Ru4Pb3Si (R3)

This crystal was derived from Ru4Ge3Si (R3; itself made from RuGe by substitution) by replacing Ge by Pb.

VASP relaxed the cell in PBE, with PBE PAW potentials (Si, Ru_pv, Pb_d), a 500 eV cutoff, Gaussian smearing of 0.02 eV. A copy was also relaxed with the machine-learned potential PET-MAD-S 1.6 and SCAN (GPAW).

Computing times, on virtual CPUs of a shared server
Method | k-points | One run
PBE (VASP) | 5×5×5 | not given
SCAN (GPAW) | 5×5×5 | 2 min on 8 CPUs
PET-MAD-S 1.6 | n/a | under 1 s on 1 CPU
One run is the wall time to compute the 8-atom cell from scratch, at fixed geometry with those k-points, plus any analysis of its bands, orbitals and charges, which differs between methods.

data_Ru4Pb3Si
_symmetry_space_group_name_H-M 'R3'
_symmetry_Int_Tables_number 146
_cell_length_a 7.573
_cell_length_b 7.573
_cell_length_c 8.727
_cell_angle_alpha 90
_cell_angle_beta 90
_cell_angle_gamma 120
loop_
_atom_site_label
_atom_site_fract_x
_atom_site_fract_y
_atom_site_fract_z
Si1 0 0 0.917
Pb1 0.0588 0.6094 0.0386
Ru1 0.2352 0.0133 0.1101
Ru2 0 0 0.637

Property | Method and value
Formation energy (eV/atom) | PBE gives 0.344, PET-MAD-S 1.6 gives 0.294, SCAN gives 0.308
Volume per atom (Å³) | PBE gives 18.06, PET-MAD-S 1.6 gives 17.76, SCAN gives 17.43
Bulk modulus (GPa) | PET-MAD-S 1.6 gives 114
Highest TO phonon at Γ (cm⁻¹) | PBE gives 371, PET-MAD-S 1.6 gives 379

It has no band gap in PBE.

At 0 K, PBE finds no imaginary vibration at the zone centre. In PBE it is unstable against its elements.